Relaxed structures: MnCoPd6

One point defect at a time was put into MnCoPd6: Co vacancy; Pd vacancy (next to 4 Mn and 8 Pd). The perfect cell has 32 atoms. Its lattice was held, and the atoms relaxed.

A neutral Co vacancy in MnCoPd6 (P4/mmm), 32-atom cell, spin-polarized, relaxed in r2SCAN:
{"group": "I4/mmm", "cell": {"a": 7.71, "c": 15.634}, "sites": [["Co", "2b", 0, 0, 0.5], ["Co", "4c", 0, 0.5, 0], ["Mn", "4d", 0, 0.5, 0.25], ["Mn", "4e", 0, 0, 0.2502], ["Pd", "8f", 0.25, 0.25, 0.25], ["Pd", "8h", 0.2481, 0.2481, 0], ["Pd", "16n", 0, 0.2496, 0.1233], ["Pd", "16n", 0, 0.2503, 0.3781]]}

A neutral Co vacancy in MnCoPd6 (P4/mmm), 32-atom cell, spin-polarized, relaxed in PBEsol:
{"group": "I4/mmm", "cell": {"a": 7.645, "c": 15.376}, "sites": [["Co", "2b", 0, 0, 0.5], ["Co", "4c", 0, 0.5, 0], ["Mn", "4d", 0, 0.5, 0.25], ["Mn", "4e", 0, 0, 0.2491], ["Pd", "8f", 0.25, 0.25, 0.25], ["Pd", "8h", 0.2498, 0.2498, 0.5], ["Pd", "16n", 0, 0.2499, 0.3773], ["Pd", "16n", 0, 0.2504, 0.1228]]}

A neutral Pd vacancy (next to 4 Mn and 8 Pd) in MnCoPd6 (P4/mmm), 32-atom cell, spin-polarized, relaxed in r2SCAN:
{"group": "I4/mmm", "cell": {"a": 7.71, "c": 15.634}, "sites": [["Co", "8f", 0.25, 0.25, 0.25], ["Mn", "8h", 0.2466, 0.2466, 0.5], ["Pd", "2a", 0, 0, 0], ["Pd", "4c", 0, 0.5, 0], ["Pd", "4d", 0, 0.5, 0.25], ["Pd", "4e", 0, 0, 0.2505], ["Pd", "16n", 0, 0.2467, 0.375], ["Pd", "16n", 0, 0.2509, 0.1269]]}

A neutral Pd vacancy (next to 4 Mn and 8 Pd) in MnCoPd6 (P4/mmm), 32-atom cell, spin-polarized, relaxed in PBEsol:
{"group": "I4/mmm", "cell": {"a": 7.645, "c": 15.376}, "sites": [["Co", "8f", 0.25, 0.25, 0.25], ["Mn", "8h", 0.246, 0.246, 0.5], ["Pd", "2a", 0, 0, 0], ["Pd", "4c", 0, 0.5, 0], ["Pd", "4d", 0, 0.5, 0.25], ["Pd", "4e", 0, 0, 0.2506], ["Pd", "16n", 0, 0.2472, 0.3747], ["Pd", "16n", 0, 0.2508, 0.127]]}
